Relaxed structures: In3GaAl2N6

Biaxial strain was applied to In3GaAl2N6 in the (0001) plane. Positive strain is tensile. Indices refer to the conventional cell of the ordered crystal (P3m1). The atoms and the rest of the lattice relaxed, so that the only stress is the imposed one.

In3GaAl2N6 (P3m1), relaxed in HSE06 (our DFT code):
{"group": "P3m1", "cell": {"a": 3.325, "c": 16.337}, "sites": [["Al", "1c", "2/3", "1/3", 0.0053], ["Al", "1c", "2/3", "1/3", 0.6739], ["Ga", "1a", 0, 0, 0.1571], ["In", "1a", 0, 0, 0.5075], ["In", "1a", 0, 0, 0.8388], ["In", "1c", "2/3", "1/3", 0.3251], ["N", "1a", 0, 0, 0.2749], ["N", "1a", 0, 0, 0.6409], ["N", "1a", 0, 0, 0.972], ["N", "1c", "2/3", "1/3", 0.1202], ["N", "1c", "2/3", "1/3", 0.4562], ["N", "1c", "2/3", "1/3", 0.788]]}

In3GaAl2N6 (P3m1), relaxed in AM05 (VASP):
{"group": "P3m1", "cell": {"a": 3.326, "c": 16.381}, "sites": [["Al", "1c", "2/3", "1/3", 0.0052], ["Al", "1c", "2/3", "1/3", 0.6736], ["Ga", "1a", 0, 0, 0.1572], ["In", "1a", 0, 0, 0.5077], ["In", "1a", 0, 0, 0.8392], ["In", "1c", "2/3", "1/3", 0.3253], ["N", "1a", 0, 0, 0.2745], ["N", "1a", 0, 0, 0.641], ["N", "1a", 0, 0, 0.9723], ["N", "1c", "2/3", "1/3", 0.1203], ["N", "1c", "2/3", "1/3", 0.456], ["N", "1c", "2/3", "1/3", 0.7877]]}

In3GaAl2N6 (P3m1), relaxed in optPBE-vdW (VASP):
{"group": "P3m1", "cell": {"a": 3.362, "c": 16.622}, "sites": [["Al", "1c", "2/3", "1/3", 0.0052], ["Al", "1c", "2/3", "1/3", 0.6741], ["Ga", "1a", 0, 0, 0.157], ["In", "1a", 0, 0, 0.5082], ["In", "1a", 0, 0, 0.8392], ["In", "1c", "2/3", "1/3", 0.3254], ["N", "1a", 0, 0, 0.2743], ["N", "1a", 0, 0, 0.6417], ["N", "1a", 0, 0, 0.9725], ["N", "1c", "2/3", "1/3", 0.1193], ["N", "1c", "2/3", "1/3", 0.456], ["N", "1c", "2/3", "1/3", 0.7871]]}

In3GaAl2N6 (P3m1), relaxed in r2SCAN+D3(BJ)-ATM (our DFT code):
{"group": "P3m1", "cell": {"a": 3.318, "c": 16.376}, "sites": [["Al", "1c", "2/3", "1/3", 0.0055], ["Al", "1c", "2/3", "1/3", 0.674], ["Ga", "1a", 0, 0, 0.157], ["In", "1a", 0, 0, 0.508], ["In", "1a", 0, 0, 0.8393], ["In", "1c", "2/3", "1/3", 0.3251], ["N", "1a", 0, 0, 0.2741], ["N", "1a", 0, 0, 0.6413], ["N", "1a", 0, 0, 0.9725], ["N", "1c", "2/3", "1/3", 0.12], ["N", "1c", "2/3", "1/3", 0.4558], ["N", "1c", "2/3", "1/3", 0.7875]]}

In3GaAl2N6 (P3m1), relaxed in rev-vdW-DF2 (CP2K):
{"group": "P3m1", "cell": {"a": 3.357, "c": 16.616}, "sites": [["Al", "1c", "2/3", "1/3", 0.0054], ["Al", "1c", "2/3", "1/3", 0.674], ["Ga", "1a", 0, 0, 0.157], ["In", "1a", 0, 0, 0.5084], ["In", "1a", 0, 0, 0.8394], ["In", "1c", "2/3", "1/3", 0.3255], ["N", "1a", 0, 0, 0.274], ["N", "1a", 0, 0, 0.6417], ["N", "1a", 0, 0, 0.9727], ["N", "1c", "2/3", "1/3", 0.1192], ["N", "1c", "2/3", "1/3", 0.4558], ["N", "1c", "2/3", "1/3", 0.7869]]}

In3GaAl2N6 (P3m1), -2.4% biaxial strain in the (0001) plane, relaxed in HSE06 (our DFT code):
{"group": "P3m1", "cell": {"a": 3.245, "c": 16.563}, "sites": [["Al", "1c", "2/3", "1/3", 0.0059], ["Al", "1c", "2/3", "1/3", 0.6745], ["Ga", "1a", 0, 0, 0.1577], ["In", "1a", 0, 0, 0.5093], ["In", "1a", 0, 0, 0.8405], ["In", "1c", "2/3", "1/3", 0.3266], ["N", "1a", 0, 0, 0.2733], ["N", "1a", 0, 0, 0.6402], ["N", "1a", 0, 0, 0.9713], ["N", "1c", "2/3", "1/3", 0.119], ["N", "1c", "2/3", "1/3", 0.455], ["N", "1c", "2/3", "1/3", 0.7866]]}

In3GaAl2N6 (P3m1), -2.4% biaxial strain in the (0001) plane, relaxed in PBEsol (our DFT code):
{"group": "P3m1", "cell": {"a": 3.244, "c": 16.618}, "sites": [["Al", "1c", "2/3", "1/3", 0.0058], ["Al", "1c", "2/3", "1/3", 0.6743], ["Ga", "1a", 0, 0, 0.1577], ["In", "1a", 0, 0, 0.5097], ["In", "1a", 0, 0, 0.841], ["In", "1c", "2/3", "1/3", 0.3269], ["N", "1a", 0, 0, 0.2729], ["N", "1a", 0, 0, 0.6403], ["N", "1a", 0, 0, 0.9715], ["N", "1c", "2/3", "1/3", 0.119], ["N", "1c", "2/3", "1/3", 0.4547], ["N", "1c", "2/3", "1/3", 0.7863]]}

In3GaAl2N6 (P3m1), -2.4% biaxial strain in the (0001) plane, relaxed in r2SCAN (our DFT code):
{"group": "P3m1", "cell": {"a": 3.247, "c": 16.634}, "sites": [["Al", "1c", "2/3", "1/3", 0.006], ["Al", "1c", "2/3", "1/3", 0.6746], ["Ga", "1a", 0, 0, 0.1576], ["In", "1a", 0, 0, 0.5097], ["In", "1a", 0, 0, 0.8409], ["In", "1c", "2/3", "1/3", 0.3266], ["N", "1a", 0, 0, 0.2726], ["N", "1a", 0, 0, 0.6406], ["N", "1a", 0, 0, 0.9717], ["N", "1c", "2/3", "1/3", 0.1188], ["N", "1c", "2/3", "1/3", 0.4547], ["N", "1c", "2/3", "1/3", 0.7862]]}

In3GaAl2N6 (P3m1), -2.4% biaxial strain in the (0001) plane, relaxed in AM05 (VASP):
{"group": "P3m1", "cell": {"a": 3.246, "c": 16.609}, "sites": [["Al", "1c", "2/3", "1/3", 0.0058], ["Al", "1c", "2/3", "1/3", 0.6743], ["Ga", "1a", 0, 0, 0.1578], ["In", "1a", 0, 0, 0.5095], ["In", "1a", 0, 0, 0.841], ["In", "1c", "2/3", "1/3", 0.3268], ["N", "1a", 0, 0, 0.2729], ["N", "1a", 0, 0, 0.6402], ["N", "1a", 0, 0, 0.9715], ["N", "1c", "2/3", "1/3", 0.1191], ["N", "1c", "2/3", "1/3", 0.4547], ["N", "1c", "2/3", "1/3", 0.7864]]}

In3GaAl2N6 (P3m1), -2.4% biaxial strain in the (0001) plane, relaxed in optPBE-vdW (VASP):
{"group": "P3m1", "cell": {"a": 3.282, "c": 16.837}, "sites": [["Al", "1c", "2/3", "1/3", 0.0058], ["Al", "1c", "2/3", "1/3", 0.6747], ["Ga", "1a", 0, 0, 0.1575], ["In", "1a", 0, 0, 0.5099], ["In", "1a", 0, 0, 0.8409], ["In", "1c", "2/3", "1/3", 0.3268], ["N", "1a", 0, 0, 0.2726], ["N", "1a", 0, 0, 0.6411], ["N", "1a", 0, 0, 0.9719], ["N", "1c", "2/3", "1/3", 0.1181], ["N", "1c", "2/3", "1/3", 0.4548], ["N", "1c", "2/3", "1/3", 0.7859]]}

In3GaAl2N6 (P3m1), -2.4% biaxial strain in the (0001) plane, relaxed in r2SCAN+D3(BJ)-ATM (our DFT code):
{"group": "P3m1", "cell": {"a": 3.239, "c": 16.604}, "sites": [["Al", "1c", "2/3", "1/3", 0.006], ["Al", "1c", "2/3", "1/3", 0.6746], ["Ga", "1a", 0, 0, 0.1576], ["In", "1a", 0, 0, 0.5098], ["In", "1a", 0, 0, 0.8411], ["In", "1c", "2/3", "1/3", 0.3267], ["N", "1a", 0, 0, 0.2724], ["N", "1a", 0, 0, 0.6406], ["N", "1a", 0, 0, 0.9717], ["N", "1c", "2/3", "1/3", 0.1187], ["N", "1c", "2/3", "1/3", 0.4546], ["N", "1c", "2/3", "1/3", 0.7862]]}

In3GaAl2N6 (P3m1), -1.2% biaxial strain in the (0001) plane, relaxed in HSE06 (our DFT code):
{"group": "P3m1", "cell": {"a": 3.285, "c": 16.451}, "sites": [["Al", "1c", "2/3", "1/3", 0.0056], ["Al", "1c", "2/3", "1/3", 0.6742], ["Ga", "1a", 0, 0, 0.1574], ["In", "1a", 0, 0, 0.5084], ["In", "1a", 0, 0, 0.8397], ["In", "1c", "2/3", "1/3", 0.3259], ["N", "1a", 0, 0, 0.2741], ["N", "1a", 0, 0, 0.6406], ["N", "1a", 0, 0, 0.9717], ["N", "1c", "2/3", "1/3", 0.1196], ["N", "1c", "2/3", "1/3", 0.4556], ["N", "1c", "2/3", "1/3", 0.7873]]}

In3GaAl2N6 (P3m1), -1.2% biaxial strain in the (0001) plane, relaxed in PBEsol (our DFT code):
{"group": "P3m1", "cell": {"a": 3.284, "c": 16.503}, "sites": [["Al", "1c", "2/3", "1/3", 0.0055], ["Al", "1c", "2/3", "1/3", 0.6739], ["Ga", "1a", 0, 0, 0.1574], ["In", "1a", 0, 0, 0.5088], ["In", "1a", 0, 0, 0.8402], ["In", "1c", "2/3", "1/3", 0.3261], ["N", "1a", 0, 0, 0.2737], ["N", "1a", 0, 0, 0.6406], ["N", "1a", 0, 0, 0.9719], ["N", "1c", "2/3", "1/3", 0.1196], ["N", "1c", "2/3", "1/3", 0.4553], ["N", "1c", "2/3", "1/3", 0.787]]}

In3GaAl2N6 (P3m1), -1.2% biaxial strain in the (0001) plane, relaxed in r2SCAN (our DFT code):
{"group": "P3m1", "cell": {"a": 3.287, "c": 16.522}, "sites": [["Al", "1c", "2/3", "1/3", 0.0058], ["Al", "1c", "2/3", "1/3", 0.6743], ["Ga", "1a", 0, 0, 0.1573], ["In", "1a", 0, 0, 0.5088], ["In", "1a", 0, 0, 0.8401], ["In", "1c", "2/3", "1/3", 0.3259], ["N", "1a", 0, 0, 0.2734], ["N", "1a", 0, 0, 0.6409], ["N", "1a", 0, 0, 0.9721], ["N", "1c", "2/3", "1/3", 0.1194], ["N", "1c", "2/3", "1/3", 0.4553], ["N", "1c", "2/3", "1/3", 0.7869]]}

In3GaAl2N6 (P3m1), -1.2% biaxial strain in the (0001) plane, relaxed in AM05 (VASP):
{"group": "P3m1", "cell": {"a": 3.286, "c": 16.496}, "sites": [["Al", "1c", "2/3", "1/3", 0.0055], ["Al", "1c", "2/3", "1/3", 0.6739], ["Ga", "1a", 0, 0, 0.1575], ["In", "1a", 0, 0, 0.5086], ["In", "1a", 0, 0, 0.8401], ["In", "1c", "2/3", "1/3", 0.326], ["N", "1a", 0, 0, 0.2737], ["N", "1a", 0, 0, 0.6406], ["N", "1a", 0, 0, 0.9719], ["N", "1c", "2/3", "1/3", 0.1197], ["N", "1c", "2/3", "1/3", 0.4553], ["N", "1c", "2/3", "1/3", 0.787]]}

In3GaAl2N6 (P3m1), -1.2% biaxial strain in the (0001) plane, relaxed in optPBE-vdW (VASP):
{"group": "P3m1", "cell": {"a": 3.322, "c": 16.73}, "sites": [["Al", "1c", "2/3", "1/3", 0.0055], ["Al", "1c", "2/3", "1/3", 0.6744], ["Ga", "1a", 0, 0, 0.1573], ["In", "1a", 0, 0, 0.509], ["In", "1a", 0, 0, 0.84], ["In", "1c", "2/3", "1/3", 0.3261], ["N", "1a", 0, 0, 0.2734], ["N", "1a", 0, 0, 0.6414], ["N", "1a", 0, 0, 0.9722], ["N", "1c", "2/3", "1/3", 0.1187], ["N", "1c", "2/3", "1/3", 0.4554], ["N", "1c", "2/3", "1/3", 0.7865]]}

In3GaAl2N6 (P3m1), -1.2% biaxial strain in the (0001) plane, relaxed in r2SCAN+D3(BJ)-ATM (our DFT code):
{"group": "P3m1", "cell": {"a": 3.279, "c": 16.492}, "sites": [["Al", "1c", "2/3", "1/3", 0.0057], ["Al", "1c", "2/3", "1/3", 0.6743], ["Ga", "1a", 0, 0, 0.1573], ["In", "1a", 0, 0, 0.5089], ["In", "1a", 0, 0, 0.8402], ["In", "1c", "2/3", "1/3", 0.3259], ["N", "1a", 0, 0, 0.2733], ["N", "1a", 0, 0, 0.6409], ["N", "1a", 0, 0, 0.9721], ["N", "1c", "2/3", "1/3", 0.1194], ["N", "1c", "2/3", "1/3", 0.4552], ["N", "1c", "2/3", "1/3", 0.7868]]}

In3GaAl2N6 (P3m1), +1.2% biaxial strain in the (0001) plane, relaxed in HSE06 (our DFT code):
{"group": "P3m1", "cell": {"a": 3.365, "c": 16.22}, "sites": [["Al", "1c", "2/3", "1/3", 0.0051], ["Al", "1c", "2/3", "1/3", 0.6736], ["Ga", "1a", 0, 0, 0.1568], ["In", "1a", 0, 0, 0.5067], ["In", "1a", 0, 0, 0.8379], ["In", "1c", "2/3", "1/3", 0.3243], ["N", "1a", 0, 0, 0.2757], ["N", "1a", 0, 0, 0.6412], ["N", "1a", 0, 0, 0.9724], ["N", "1c", "2/3", "1/3", 0.1208], ["N", "1c", "2/3", "1/3", 0.4568], ["N", "1c", "2/3", "1/3", 0.7887]]}

In3GaAl2N6 (P3m1), +1.2% biaxial strain in the (0001) plane, relaxed in PBEsol (our DFT code):
{"group": "P3m1", "cell": {"a": 3.364, "c": 16.265}, "sites": [["Al", "1c", "2/3", "1/3", 0.0048], ["Al", "1c", "2/3", "1/3", 0.6733], ["Ga", "1a", 0, 0, 0.1568], ["In", "1a", 0, 0, 0.507], ["In", "1a", 0, 0, 0.8384], ["In", "1c", "2/3", "1/3", 0.3246], ["N", "1a", 0, 0, 0.2754], ["N", "1a", 0, 0, 0.6413], ["N", "1a", 0, 0, 0.9726], ["N", "1c", "2/3", "1/3", 0.1208], ["N", "1c", "2/3", "1/3", 0.4566], ["N", "1c", "2/3", "1/3", 0.7884]]}

In3GaAl2N6 (P3m1), +1.2% biaxial strain in the (0001) plane, relaxed in r2SCAN (our DFT code):
{"group": "P3m1", "cell": {"a": 3.366, "c": 16.29}, "sites": [["Al", "1c", "2/3", "1/3", 0.0052], ["Al", "1c", "2/3", "1/3", 0.6737], ["Ga", "1a", 0, 0, 0.1568], ["In", "1a", 0, 0, 0.5069], ["In", "1a", 0, 0, 0.8383], ["In", "1c", "2/3", "1/3", 0.3243], ["N", "1a", 0, 0, 0.2751], ["N", "1a", 0, 0, 0.6415], ["N", "1a", 0, 0, 0.9728], ["N", "1c", "2/3", "1/3", 0.1206], ["N", "1c", "2/3", "1/3", 0.4565], ["N", "1c", "2/3", "1/3", 0.7882]]}

In3GaAl2N6 (P3m1), +1.2% biaxial strain in the (0001) plane, relaxed in AM05 (VASP):
{"group": "P3m1", "cell": {"a": 3.366, "c": 16.264}, "sites": [["Al", "1c", "2/3", "1/3", 0.0049], ["Al", "1c", "2/3", "1/3", 0.6733], ["Ga", "1a", 0, 0, 0.1569], ["In", "1a", 0, 0, 0.5069], ["In", "1a", 0, 0, 0.8383], ["In", "1c", "2/3", "1/3", 0.3245], ["N", "1a", 0, 0, 0.2754], ["N", "1a", 0, 0, 0.6413], ["N", "1a", 0, 0, 0.9726], ["N", "1c", "2/3", "1/3", 0.1209], ["N", "1c", "2/3", "1/3", 0.4566], ["N", "1c", "2/3", "1/3", 0.7884]]}

In3GaAl2N6 (P3m1), +1.2% biaxial strain in the (0001) plane, relaxed in optPBE-vdW (VASP):
{"group": "P3m1", "cell": {"a": 3.403, "c": 16.513}, "sites": [["Al", "1c", "2/3", "1/3", 0.005], ["Al", "1c", "2/3", "1/3", 0.6738], ["Ga", "1a", 0, 0, 0.1568], ["In", "1a", 0, 0, 0.5073], ["In", "1a", 0, 0, 0.8384], ["In", "1c", "2/3", "1/3", 0.3247], ["N", "1a", 0, 0, 0.2751], ["N", "1a", 0, 0, 0.6419], ["N", "1a", 0, 0, 0.9728], ["N", "1c", "2/3", "1/3", 0.1199], ["N", "1c", "2/3", "1/3", 0.4566], ["N", "1c", "2/3", "1/3", 0.7878]]}

In3GaAl2N6 (P3m1), +1.2% biaxial strain in the (0001) plane, relaxed in r2SCAN+D3(BJ)-ATM (our DFT code):
{"group": "P3m1", "cell": {"a": 3.358, "c": 16.257}, "sites": [["Al", "1c", "2/3", "1/3", 0.0052], ["Al", "1c", "2/3", "1/3", 0.6737], ["Ga", "1a", 0, 0, 0.1567], ["In", "1a", 0, 0, 0.507], ["In", "1a", 0, 0, 0.8384], ["In", "1c", "2/3", "1/3", 0.3244], ["N", "1a", 0, 0, 0.275], ["N", "1a", 0, 0, 0.6416], ["N", "1a", 0, 0, 0.9728], ["N", "1c", "2/3", "1/3", 0.1206], ["N", "1c", "2/3", "1/3", 0.4564], ["N", "1c", "2/3", "1/3", 0.7882]]}

In3GaAl2N6 (P3m1), +2.4% biaxial strain in the (0001) plane, relaxed in HSE06 (our DFT code):
{"group": "P3m1", "cell": {"a": 3.405, "c": 16.099}, "sites": [["Al", "1c", "2/3", "1/3", 0.0048], ["Al", "1c", "2/3", "1/3", 0.6734], ["Ga", "1a", 0, 0, 0.1564], ["In", "1a", 0, 0, 0.5058], ["In", "1a", 0, 0, 0.837], ["In", "1c", "2/3", "1/3", 0.3235], ["N", "1a", 0, 0, 0.2765], ["N", "1a", 0, 0, 0.6415], ["N", "1a", 0, 0, 0.9727], ["N", "1c", "2/3", "1/3", 0.1214], ["N", "1c", "2/3", "1/3", 0.4575], ["N", "1c", "2/3", "1/3", 0.7894]]}

In3GaAl2N6 (P3m1), +2.4% biaxial strain in the (0001) plane, relaxed in PBEsol (our DFT code):
{"group": "P3m1", "cell": {"a": 3.404, "c": 16.141}, "sites": [["Al", "1c", "2/3", "1/3", 0.0045], ["Al", "1c", "2/3", "1/3", 0.673], ["Ga", "1a", 0, 0, 0.1564], ["In", "1a", 0, 0, 0.506], ["In", "1a", 0, 0, 0.8374], ["In", "1c", "2/3", "1/3", 0.3238], ["N", "1a", 0, 0, 0.2762], ["N", "1a", 0, 0, 0.6417], ["N", "1a", 0, 0, 0.973], ["N", "1c", "2/3", "1/3", 0.1214], ["N", "1c", "2/3", "1/3", 0.4573], ["N", "1c", "2/3", "1/3", 0.7891]]}

In3GaAl2N6 (P3m1), +2.4% biaxial strain in the (0001) plane, relaxed in r2SCAN (our DFT code):
{"group": "P3m1", "cell": {"a": 3.406, "c": 16.17}, "sites": [["Al", "1c", "2/3", "1/3", 0.005], ["Al", "1c", "2/3", "1/3", 0.6734], ["Ga", "1a", 0, 0, 0.1565], ["In", "1a", 0, 0, 0.506], ["In", "1a", 0, 0, 0.8374], ["In", "1c", "2/3", "1/3", 0.3235], ["N", "1a", 0, 0, 0.2759], ["N", "1a", 0, 0, 0.6418], ["N", "1a", 0, 0, 0.9731], ["N", "1c", "2/3", "1/3", 0.1213], ["N", "1c", "2/3", "1/3", 0.4571], ["N", "1c", "2/3", "1/3", 0.7889]]}

In3GaAl2N6 (P3m1), +2.4% biaxial strain in the (0001) plane, relaxed in AM05 (VASP):
{"group": "P3m1", "cell": {"a": 3.405, "c": 16.142}, "sites": [["Al", "1c", "2/3", "1/3", 0.0046], ["Al", "1c", "2/3", "1/3", 0.673], ["Ga", "1a", 0, 0, 0.1565], ["In", "1a", 0, 0, 0.506], ["In", "1a", 0, 0, 0.8374], ["In", "1c", "2/3", "1/3", 0.3237], ["N", "1a", 0, 0, 0.2762], ["N", "1a", 0, 0, 0.6417], ["N", "1a", 0, 0, 0.973], ["N", "1c", "2/3", "1/3", 0.1215], ["N", "1c", "2/3", "1/3", 0.4573], ["N", "1c", "2/3", "1/3", 0.7892]]}

In3GaAl2N6 (P3m1), +2.4% biaxial strain in the (0001) plane, relaxed in optPBE-vdW (VASP):
{"group": "P3m1", "cell": {"a": 3.443, "c": 16.401}, "sites": [["Al", "1c", "2/3", "1/3", 0.0047], ["Al", "1c", "2/3", "1/3", 0.6735], ["Ga", "1a", 0, 0, 0.1565], ["In", "1a", 0, 0, 0.5065], ["In", "1a", 0, 0, 0.8375], ["In", "1c", "2/3", "1/3", 0.324], ["N", "1a", 0, 0, 0.2759], ["N", "1a", 0, 0, 0.6422], ["N", "1a", 0, 0, 0.9731], ["N", "1c", "2/3", "1/3", 0.1204], ["N", "1c", "2/3", "1/3", 0.4572], ["N", "1c", "2/3", "1/3", 0.7884]]}

In3GaAl2N6 (P3m1), +2.4% biaxial strain in the (0001) plane, relaxed in r2SCAN+D3(BJ)-ATM (our DFT code):
{"group": "P3m1", "cell": {"a": 3.398, "c": 16.135}, "sites": [["Al", "1c", "2/3", "1/3", 0.0049], ["Al", "1c", "2/3", "1/3", 0.6734], ["Ga", "1a", 0, 0, 0.1564], ["In", "1a", 0, 0, 0.5061], ["In", "1a", 0, 0, 0.8375], ["In", "1c", "2/3", "1/3", 0.3236], ["N", "1a", 0, 0, 0.2758], ["N", "1a", 0, 0, 0.6419], ["N", "1a", 0, 0, 0.9732], ["N", "1c", "2/3", "1/3", 0.1213], ["N", "1c", "2/3", "1/3", 0.4571], ["N", "1c", "2/3", "1/3", 0.7889]]}

In3GaAl2N6 (P3m1), +2.4% biaxial strain in the (0001) plane, relaxed in rev-vdW-DF2 (CP2K):
{"group": "P3m1", "cell": {"a": 3.438, "c": 16.387}, "sites": [["Al", "1c", "2/3", "1/3", 0.005], ["Al", "1c", "2/3", "1/3", 0.6735], ["Ga", "1a", 0, 0, 0.1566], ["In", "1a", 0, 0, 0.5065], ["In", "1a", 0, 0, 0.8378], ["In", "1c", "2/3", "1/3", 0.3239], ["N", "1a", 0, 0, 0.2757], ["N", "1a", 0, 0, 0.6422], ["N", "1a", 0, 0, 0.9734], ["N", "1c", "2/3", "1/3", 0.1205], ["N", "1c", "2/3", "1/3", 0.4569], ["N", "1c", "2/3", "1/3", 0.7883]]}

In3GaAl2N6 (P3m1), +2.4% biaxial strain in the (0001) plane, other dimensions held, relaxed in HSE06 (our DFT code):
{"group": "P3m1", "cell": {"a": 3.405, "c": 16.337}, "sites": [["Al", "1c", "2/3", "1/3", 0.0052], ["Al", "1c", "2/3", "1/3", 0.6738], ["Ga", "1a", 0, 0, 0.157], ["In", "1a", 0, 0, 0.5062], ["In", "1a", 0, 0, 0.8374], ["In", "1c", "2/3", "1/3", 0.3241], ["N", "1a", 0, 0, 0.2761], ["N", "1a", 0, 0, 0.6411], ["N", "1a", 0, 0, 0.9723], ["N", "1c", "2/3", "1/3", 0.121], ["N", "1c", "2/3", "1/3", 0.457], ["N", "1c", "2/3", "1/3", 0.7889]]}

In3GaAl2N6 (P3m1), +2.4% biaxial strain in the (0001) plane, other dimensions held, relaxed in PBEsol (our DFT code):
{"group": "P3m1", "cell": {"a": 3.404, "c": 16.385}, "sites": [["Al", "1c", "2/3", "1/3", 0.005], ["Al", "1c", "2/3", "1/3", 0.6734], ["Ga", "1a", 0, 0, 0.1571], ["In", "1a", 0, 0, 0.5065], ["In", "1a", 0, 0, 0.8379], ["In", "1c", "2/3", "1/3", 0.3243], ["N", "1a", 0, 0, 0.2758], ["N", "1a", 0, 0, 0.6412], ["N", "1a", 0, 0, 0.9725], ["N", "1c", "2/3", "1/3", 0.1209], ["N", "1c", "2/3", "1/3", 0.4568], ["N", "1c", "2/3", "1/3", 0.7886]]}

In3GaAl2N6 (P3m1), +2.4% biaxial strain in the (0001) plane, other dimensions held, relaxed in r2SCAN (our DFT code):
{"group": "P3m1", "cell": {"a": 3.406, "c": 16.408}, "sites": [["Al", "1c", "2/3", "1/3", 0.0054], ["Al", "1c", "2/3", "1/3", 0.6738], ["Ga", "1a", 0, 0, 0.1571], ["In", "1a", 0, 0, 0.5064], ["In", "1a", 0, 0, 0.8378], ["In", "1c", "2/3", "1/3", 0.3241], ["N", "1a", 0, 0, 0.2755], ["N", "1a", 0, 0, 0.6414], ["N", "1a", 0, 0, 0.9727], ["N", "1c", "2/3", "1/3", 0.1208], ["N", "1c", "2/3", "1/3", 0.4566], ["N", "1c", "2/3", "1/3", 0.7884]]}

In3GaAl2N6 (P3m1), +2.4% biaxial strain in the (0001) plane, other dimensions held, relaxed in AM05 (VASP):
{"group": "P3m1", "cell": {"a": 3.405, "c": 16.381}, "sites": [["Al", "1c", "2/3", "1/3", 0.005], ["Al", "1c", "2/3", "1/3", 0.6734], ["Ga", "1a", 0, 0, 0.1571], ["In", "1a", 0, 0, 0.5064], ["In", "1a", 0, 0, 0.8378], ["In", "1c", "2/3", "1/3", 0.3242], ["N", "1a", 0, 0, 0.2758], ["N", "1a", 0, 0, 0.6412], ["N", "1a", 0, 0, 0.9725], ["N", "1c", "2/3", "1/3", 0.121], ["N", "1c", "2/3", "1/3", 0.4568], ["N", "1c", "2/3", "1/3", 0.7886]]}

In3GaAl2N6 (P3m1), +2.4% biaxial strain in the (0001) plane, other dimensions held, relaxed in optPBE-vdW (VASP):
{"group": "P3m1", "cell": {"a": 3.443, "c": 16.623}, "sites": [["Al", "1c", "2/3", "1/3", 0.0051], ["Al", "1c", "2/3", "1/3", 0.6739], ["Ga", "1a", 0, 0, 0.157], ["In", "1a", 0, 0, 0.5068], ["In", "1a", 0, 0, 0.8379], ["In", "1c", "2/3", "1/3", 0.3244], ["N", "1a", 0, 0, 0.2755], ["N", "1a", 0, 0, 0.6419], ["N", "1a", 0, 0, 0.9728], ["N", "1c", "2/3", "1/3", 0.1199], ["N", "1c", "2/3", "1/3", 0.4568], ["N", "1c", "2/3", "1/3", 0.788]]}

In3GaAl2N6 (P3m1), +2.4% biaxial strain in the (0001) plane, other dimensions held, relaxed in r2SCAN+D3(BJ)-ATM (our DFT code):
{"group": "P3m1", "cell": {"a": 3.398, "c": 16.376}, "sites": [["Al", "1c", "2/3", "1/3", 0.0053], ["Al", "1c", "2/3", "1/3", 0.6738], ["Ga", "1a", 0, 0, 0.157], ["In", "1a", 0, 0, 0.5065], ["In", "1a", 0, 0, 0.8379], ["In", "1c", "2/3", "1/3", 0.3241], ["N", "1a", 0, 0, 0.2754], ["N", "1a", 0, 0, 0.6415], ["N", "1a", 0, 0, 0.9727], ["N", "1c", "2/3", "1/3", 0.1208], ["N", "1c", "2/3", "1/3", 0.4566], ["N", "1c", "2/3", "1/3", 0.7884]]}
